Relaxed structures: WMoP2Sb2

Biaxial strain was applied to WMoP2Sb2 in the (001) plane. Positive strain is tensile. Indices refer to the conventional cell of the ordered crystal (Cm). The atoms and the rest of the lattice relaxed, so that the only stress is the imposed one.

WMoP2Sb2 (Cm), -2.4% biaxial strain in the (001) plane, relaxed in r2SCAN (VASP):
{"group": "Cm", "cell": {"a": 11.753, "b": 3.207, "c": 5.547, "beta": 90.14}, "sites": [["Mo", "2a", 0.4186, 0.5, 0.5145], ["P", "2a", 0.0611, 0.5, 0.3577], ["P", "2a", 0.4393, 0, 0.8616], ["Sb", "2a", 0.2017, 0.5, 0.6997], ["Sb", "2a", 0.2984, 0, 0.2007], ["W", "2a", 0.0809, 0, 0.0159]]}

WMoP2Sb2 (Cm), -2.4% biaxial strain in the (001) plane, relaxed in PBEsol (VASP):
{"group": "Cm", "cell": {"a": 11.674, "b": 3.179, "c": 5.515, "beta": 90.11}, "sites": [["Mo", "2a", 0.0809, 0, 0.4859], ["P", "2a", 0.0616, 0.5, 0.1403], ["P", "2a", 0.4383, 0, 0.6422], ["Sb", "2a", 0.203, 0.5, 0.7978], ["Sb", "2a", 0.2965, 0, 0.299], ["W", "2a", 0.4196, 0.5, 0.9847]]}

WMoP2Sb2 (Cm), -1.2% biaxial strain in the (001) plane, relaxed in r2SCAN (VASP):
{"group": "Cm", "cell": {"a": 11.897, "b": 3.246, "c": 5.495, "beta": 90.14}, "sites": [["Mo", "2a", 0.4188, 0.5, 0.5141], ["P", "2a", 0.0605, 0.5, 0.3582], ["P", "2a", 0.4401, 0, 0.8622], ["Sb", "2a", 0.2018, 0.5, 0.6996], ["Sb", "2a", 0.2981, 0, 0.2004], ["W", "2a", 0.0807, 0, 0.0155]]}

WMoP2Sb2 (Cm), -1.2% biaxial strain in the (001) plane, relaxed in PBEsol (VASP):
{"group": "Cm", "cell": {"a": 11.818, "b": 3.218, "c": 5.458, "beta": 90.11}, "sites": [["Mo", "2a", 0.4193, 0.5, 0.5135], ["P", "2a", 0.061, 0.5, 0.3585], ["P", "2a", 0.4392, 0, 0.8605], ["Sb", "2a", 0.2038, 0.5, 0.7008], ["Sb", "2a", 0.2966, 0, 0.2019], ["W", "2a", 0.0802, 0, 0.0147]]}

WMoP2Sb2 (Cm), +1.2% biaxial strain in the (001) plane, relaxed in r2SCAN (VASP):
{"group": "Cm", "cell": {"a": 12.186, "b": 3.325, "c": 5.398, "beta": 90.14}, "sites": [["Mo", "2a", 0.0805, 0, 0.4866], ["P", "2a", 0.0587, 0.5, 0.1369], ["P", "2a", 0.4404, 0, 0.6413], ["Sb", "2a", 0.2019, 0.5, 0.7998], ["Sb", "2a", 0.2985, 0, 0.3003], ["W", "2a", 0.42, 0.5, 0.9852]]}

WMoP2Sb2 (Cm), +1.2% biaxial strain in the (001) plane, relaxed in PBEsol (VASP):
{"group": "Cm", "cell": {"a": 12.105, "b": 3.296, "c": 5.353, "beta": 90.11}, "sites": [["Mo", "2a", 0.08, 0, 0.4873], ["P", "2a", 0.0593, 0.5, 0.1383], ["P", "2a", 0.4402, 0, 0.6407], ["Sb", "2a", 0.2038, 0.5, 0.7984], ["Sb", "2a", 0.2961, 0, 0.2992], ["W", "2a", 0.4205, 0.5, 0.9861]]}

WMoP2Sb2 (Cm), +2.4% biaxial strain in the (001) plane, relaxed in r2SCAN (VASP):
{"group": "Cm", "cell": {"a": 12.331, "b": 3.364, "c": 5.355, "beta": 90.15}, "sites": [["Mo", "2a", 0.08, 0, 0.4868], ["P", "2a", 0.0581, 0.5, 0.1366], ["P", "2a", 0.4408, 0, 0.6413], ["Sb", "2a", 0.2017, 0.5, 0.7997], ["Sb", "2a", 0.2988, 0, 0.3], ["W", "2a", 0.4205, 0.5, 0.9855]]}

WMoP2Sb2 (Cm), +2.4% biaxial strain in the (001) plane, relaxed in PBEsol (VASP):
{"group": "Cm", "cell": {"a": 12.248, "b": 3.335, "c": 5.306, "beta": 90.12}, "sites": [["Mo", "2a", 0.4204, 0.5, 0.5124], ["P", "2a", 0.0592, 0.5, 0.3595], ["P", "2a", 0.4413, 0, 0.8622], ["Sb", "2a", 0.2037, 0.5, 0.7009], ["Sb", "2a", 0.2962, 0, 0.2016], ["W", "2a", 0.0791, 0, 0.0134]]}

WMoP2Sb2 (Cm), +2.4% biaxial strain in the (001) plane, other dimensions held, relaxed in r2SCAN (VASP):
{"group": "Cm", "cell": {"a": 12.331, "b": 3.364, "c": 5.445, "beta": 90.14}, "sites": [["Mo", "2a", 0.0803, 0, 0.4866], ["P", "2a", 0.0577, 0.5, 0.1365], ["P", "2a", 0.4412, 0, 0.6418], ["Sb", "2a", 0.2008, 0.5, 0.8], ["Sb", "2a", 0.2998, 0, 0.3002], ["W", "2a", 0.4202, 0.5, 0.9849]]}

WMoP2Sb2 (Cm), +2.4% biaxial strain in the (001) plane, other dimensions held, relaxed in PBEsol (VASP):
{"group": "Cm", "cell": {"a": 12.248, "b": 3.335, "c": 5.404, "beta": 90.11}, "sites": [["Mo", "2a", 0.4201, 0.5, 0.5131], ["P", "2a", 0.0589, 0.5, 0.3587], ["P", "2a", 0.4418, 0, 0.862], ["Sb", "2a", 0.2026, 0.5, 0.7006], ["Sb", "2a", 0.2972, 0, 0.2012], ["W", "2a", 0.0794, 0, 0.0144]]}
